Trigonal TiMoN from first principles

The starting structure is that of Ta2N (P-31m), with Ta replaced by equal parts of Ti and Mo in one ordered arrangement.

Quantum ESPRESSO relaxed the cell in PBE, with GBRV 1.5 ultrasoft PBE pseudopotentials, cutoffs of 50 Ry for the orbitals and 400 Ry for the density, and Gaussian smearing of 0.1 eV. A copy was also relaxed with the machine-learned potential PET-OMAD-S and PBEsol (VASP).

Computing times, on virtual CPUs of a shared server
Method | k-points | One run
PBE (Quantum ESPRESSO) | 7×7×7 | 2.1 min on 4 CPUs
PBEsol (VASP) | 7×7×7 | not given
r2SCAN (VASP) | 7×7×7 | not given
PET-OMAD-S | n/a | under 1 s on 1 CPU
One run is the wall time to compute the 9-atom cell from scratch, at fixed geometry with those k-points, plus any analysis of its bands, orbitals and charges, which differs between methods.

The density of states is a broadened average over interpolated bands, and can be 20% or more from the value at the Fermi level itself.

The crystal is trigonal (P31m). Its primitive cell in POSCAR format:
TiMoN
1.0
5.1357 0 0
-2.5679 4.4477 0
0 0 4.7824
N Ti Mo
3 3 3
Direct
0.6667 0.3333 0.5025
0.3333 0.6667 0.5025
0 0 0.0015
0.6668 0.6668 0.7497
0 0.3332 0.7497
0.3332 0 0.7497
0.3311 0.3311 0.2482
0 0.6689 0.2482
0.6689 0 0.2482

At 0 K, PET-OMAD-S finds no imaginary vibration in a supercell of 72 atoms.

Method | Formation energy (eV/atom) | Volume per atom (Å³) | Bulk modulus (GPa) | Density of states at E_F (states/eV per atom)
PBE | −0.937 | 12.14 | n/a | 0.48
PET-OMAD-S | −1.100 | 11.78 | 244 | n/a
PBEsol | −1.085 | 11.81 | n/a | 0.47

It has no band gap in PBE, and the states at the Fermi level are mainly Ti d and Mo d.